Relaxed structures from a DFT study of S on Te's site in ZnTe (F-43m)

They can include metastable forms and reference structures, such as a clean host or a free molecule. Learned potentials proposed many of the starting structures, and made any amorphous part.

A periodic cell (STe26Zn27, charge -1, atomic moments summing to 0.5 μB), relaxed in HSE06:
54
Lattice="9.1221 0 -9.1221 0 9.1221 -9.1221 9.1221 9.1221 0" pbc="T T T"
Zn 15.208 15.213 -18.232
Zn 9.271 9.256 -18.097
Zn 12.022 11.995 -18.114
Te 13.643 13.652 -16.753
S 10.641 10.622 -16.726
Te 16.754 16.755 -16.734
Zn 12.011 9.252 -15.358
Zn 9.251 11.996 -15.344
Zn 9.122 6.106 -15.193
Zn 6.104 9.129 -15.188
Zn 15.18 12.182 -15.208
Zn 12.168 15.189 -15.202
Te 10.655 7.64 -13.711
Te 13.647 10.628 -13.722
Te 7.636 10.659 -13.71
Te 10.617 13.653 -13.725
Te 16.728 13.673 -13.684
Te 13.681 16.719 -13.687
Zn 6.085 6.086 -12.162
Zn 12.14 6.085 -12.173
Zn 9.111 9.125 -12.179
Zn 15.203 9.14 -12.166
Zn 6.078 12.136 -12.167
Zn 12.162 12.182 -12.189
Zn 9.136 15.213 -12.161
Zn 9.131 3.06 -12.131
Zn 3.059 9.129 -12.141
Te 10.642 10.645 -10.651
Te 7.595 13.687 -10.651
Te 10.672 4.533 -10.597
Te 7.607 7.597 -10.639
Te 13.68 7.603 -10.647
Te 16.758 10.623 -10.609
Te 4.536 10.659 -10.608
Te 13.685 13.674 -10.641
Te 10.634 16.755 -10.614
Zn 6.114 3.06 -9.115
Zn 3.053 6.106 -9.125
Zn 9.12 6.067 -9.126
Zn 6.068 9.126 -9.135
Zn 12.167 9.137 -9.121
Zn 9.12 12.178 -9.127
Te 7.649 4.533 -7.574
Te 4.535 7.642 -7.593
Te 10.643 7.601 -7.603
Te 7.597 10.645 -7.604
Te 13.694 10.646 -7.598
Te 10.646 13.69 -7.601
Zn 3.05 3.056 -6.073
Zn 6.072 6.085 -6.107
Zn 9.126 9.137 -6.079
Te 4.57 4.569 -4.554
Te 7.599 7.603 -4.567
Te 10.648 10.646 -4.55

A periodic cell (STe26Zn27), relaxed in DD-RSH-CAM:
54
Lattice="9.1221 0 -9.1221 0 9.1221 -9.1221 9.1221 9.1221 0" pbc="T T T"
Zn 9.273 9.271 -18.216
Zn 15.207 15.207 -18.236
Zn 12.006 12.139 -18.087
Te 16.774 16.769 -16.755
S 10.647 10.654 -16.728
Te 13.664 13.664 -16.714
Zn 12.138 9.275 -15.351
Zn 9.265 12.126 -15.343
Zn 9.123 6.092 -15.205
Zn 6.087 9.12 -15.202
Zn 15.206 12.168 -15.2
Zn 12.167 15.205 -15.194
Te 10.675 7.648 -13.734
Te 13.671 10.639 -13.697
Te 7.644 10.663 -13.726
Te 10.643 13.657 -13.696
Te 16.727 13.681 -13.685
Te 13.688 16.721 -13.676
Zn 9.118 3.042 -12.162
Zn 12.159 6.086 -12.165
Zn 3.043 9.126 -12.158
Zn 9.122 9.122 -12.168
Zn 15.2 9.119 -12.158
Zn 6.079 12.151 -12.158
Zn 12.162 12.158 -12.16
Zn 15.203 15.197 -12.163
Te 10.633 4.542 -10.622
Te 7.595 7.599 -10.647
Te 13.679 7.59 -10.635
Te 10.639 10.629 -10.637
Te 16.738 10.635 -10.627
Te 4.502 10.669 -10.582
Te 7.596 13.669 -10.636
Te 13.678 13.67 -10.637
Te 10.643 16.729 -10.628
Zn 3.039 6.08 -9.117
Zn 9.115 6.083 -9.123
Zn 6.079 9.126 -9.123
Zn 12.162 9.12 -9.12
Zn 9.12 12.157 -9.12
Zn 15.201 12.157 -9.121
Te 7.615 4.534 -7.6
Te 4.547 7.61 -7.601
Te 10.64 7.587 -7.596
Te 7.596 10.631 -7.593
Te 13.68 10.628 -7.598
Te 10.636 13.668 -7.597
Zn 6.081 6.081 -6.075
Zn 9.123 9.121 -6.082
Zn 12.162 12.158 -6.08
Te 4.556 4.546 -4.555
Te 7.599 7.595 -4.557
Te 10.635 10.631 -4.556
Zn 9.116 6.078 -3.041

A periodic cell (STe26Zn27, charge -1, atomic moments summing to 0.5 μB), relaxed in DD-RSH-CAM:
54
Lattice="9.1221 0 -9.1221 0 9.1221 -9.1221 9.1221 9.1221 0" pbc="T T T"
Zn 9.279 9.155 -18.091
Zn 12.005 11.875 -18.089
Te 13.635 13.644 -16.765
S 10.592 10.576 -16.681
Te 16.74 16.747 -16.722
Zn 12.009 9.159 -15.36
Zn 9.147 12.013 -15.361
Zn 9.126 6.09 -15.2
Zn 15.195 12.177 -15.201
Zn 12.169 15.204 -15.206
Te 10.651 7.628 -13.691
Te 13.645 10.619 -13.73
Te 7.618 10.672 -13.693
Te 10.607 13.659 -13.736
Te 16.73 13.691 -13.679
Te 13.682 16.739 -13.688
Zn 6.087 6.099 -12.165
Zn 12.16 6.088 -12.159
Zn 9.125 9.136 -12.166
Zn 15.208 9.139 -12.16
Zn 12.168 12.176 -12.179
Zn 9.127 3.053 -12.15
Te 13.691 13.695 -10.652
Te 10.693 4.524 -10.585
Te 7.618 7.618 -10.643
Te 13.691 7.622 -10.643
Te 16.78 10.62 -10.594
Te 4.555 10.672 -10.622
Te 10.654 10.664 -10.644
Te 7.608 13.709 -10.643
Te 10.652 16.752 -10.63
Zn 6.094 3.052 -9.127
Zn 3.051 6.095 -9.123
Zn 9.135 6.089 -9.13
Zn 15.2 6.087 -9.116
Zn 6.084 9.132 -9.131
Zn 12.168 9.133 -9.125
Zn 9.125 12.175 -9.125
Te 7.621 4.578 -7.603
Te 4.558 7.637 -7.601
Te 10.653 7.625 -7.603
Te 7.608 10.663 -7.603
Te 13.691 10.663 -7.604
Te 10.652 13.703 -7.605
Zn 6.088 0.012 -6.074
Zn 3.047 3.056 -6.081
Zn 6.084 6.093 -6.085
Zn 9.126 9.135 -6.085
Te 4.571 4.587 -4.559
Te 7.61 7.625 -4.562
Te 10.65 10.662 -4.563
Zn 3.05 0.016 -3.034
Zn 6.083 3.042 -3.04
Zn 9.131 6.09 -3.044

A periodic cell (STe26Zn27, charge +2), relaxed in DD-RSH-CAM:
54
Lattice="9.1221 0 -9.1221 0 9.1221 -9.1221 9.1221 9.1221 0" pbc="T T T"
Te 16.741 16.726 -16.677
Te 13.118 13.101 -16.459
S 11.371 11.356 -16.382
Zn 12.312 9.29 -15.202
Zn 9.287 12.308 -15.207
Te 10.647 7.732 -13.811
Te 7.745 10.639 -13.812
Te 16.654 13.734 -13.764
Te 13.741 16.643 -13.763
Te 13.671 10.68 -13.471
Te 10.582 13.752 -13.476
Zn 9.132 9.13 -12.162
Zn 6.09 6.09 -12.149
Zn 12.164 12.297 -12.007
Te 10.547 4.55 -10.762
Te 4.618 10.469 -10.807
Te 7.634 7.607 -10.655
Te 13.593 7.556 -10.69
Te 16.714 10.69 -10.657
Te 10.646 10.648 -10.623
Te 7.501 13.548 -10.621
Te 13.75 13.75 -10.567
Te 10.684 16.703 -10.643
Zn 6.089 3.043 -9.106
Zn 3.043 6.085 -9.099
Zn 9.13 6.083 -9.122
Zn 6.096 9.12 -9.117
Zn 12.168 9.127 -9.118
Zn 9.131 12.161 -9.11
Te 7.651 4.551 -7.598
Te 4.559 7.646 -7.591
Te 10.658 7.583 -7.6
Te 7.59 10.641 -7.587
Te 13.696 10.638 -7.608
Te 10.647 13.681 -7.604
Zn 6.082 0.024 -6.081
Zn 3.045 3.042 -6.085
Zn 0.028 6.079 -6.084
Zn 6.088 6.084 -6.08
Zn 9.125 9.12 -6.08
Zn 12.011 6.083 -5.94
Zn 6.084 12.01 -5.94
Te 4.566 4.555 -4.574
Te 10.642 10.633 -4.574
Te 7.6 7.603 -4.538
Zn 6.088 2.908 -3.198
Zn 2.907 6.081 -3.188
Zn 12.154 8.988 -3.192
Zn 8.997 12.164 -3.187
Zn 6.085 9.105 -3.027
Zn 8.976 6.09 -2.894
Zn 3.023 2.901 -0.457
Zn 6.365 6.382 -0.307
Zn 8.84 8.845 -0.307

A periodic cell (STe26Zn27, charge -2), relaxed in DD-RSH-CAM:
54
Lattice="9.1221 0 -9.1221 0 9.1221 -9.1221 9.1221 9.1221 0" pbc="T T T"
Zn 12.016 12.016 -18.238
Zn 15.201 15.211 -18.231
Zn 9.406 9.278 -18.091
S 10.714 10.698 -16.8
Te 13.638 13.66 -16.769
Te 16.787 16.794 -16.765
Zn 12.008 9.277 -15.489
Zn 9.273 11.873 -15.353
Zn 9.13 6.11 -15.197
Zn 6.098 9.13 -15.202
Zn 15.194 12.182 -15.202
Zn 12.164 15.196 -15.202
Te 10.692 7.685 -13.735
Te 13.653 10.626 -13.727
Te 7.617 10.672 -13.681
Te 10.604 13.655 -13.728
Te 16.731 13.699 -13.687
Te 13.681 16.735 -13.694
Zn 9.121 3.048 -12.153
Zn 6.083 6.096 -12.163
Zn 12.151 6.1 -12.177
Zn 3.049 9.133 -12.152
Zn 9.124 9.128 -12.176
Zn 15.209 9.14 -12.163
Zn 6.084 12.16 -12.16
Zn 12.167 12.179 -12.178
Zn 9.131 15.208 -12.162
Te 10.652 4.583 -10.638
Te 7.617 7.612 -10.635
Te 13.689 7.622 -10.643
Te 16.777 10.617 -10.599
Te 4.56 10.671 -10.632
Te 10.651 10.656 -10.641
Te 7.602 13.71 -10.639
Te 13.692 13.686 -10.641
Te 10.644 16.752 -10.63
Zn 6.101 3.053 -9.118
Zn 3.05 6.097 -9.123
Zn 9.119 6.077 -9.112
Zn 6.076 9.131 -9.13
Zn 12.169 9.132 -9.12
Zn 9.122 12.17 -9.127
Te 4.562 7.637 -7.595
Te 10.648 7.623 -7.597
Te 7.604 10.66 -7.599
Te 13.688 10.656 -7.599
Te 10.645 13.697 -7.602
Te 7.667 4.523 -7.546
Zn 3.046 3.051 -6.082
Zn 6.087 6.085 -6.093
Zn 9.119 9.13 -6.08
Te 4.568 4.587 -4.553
Te 7.605 7.62 -4.556
Te 10.647 10.656 -4.561
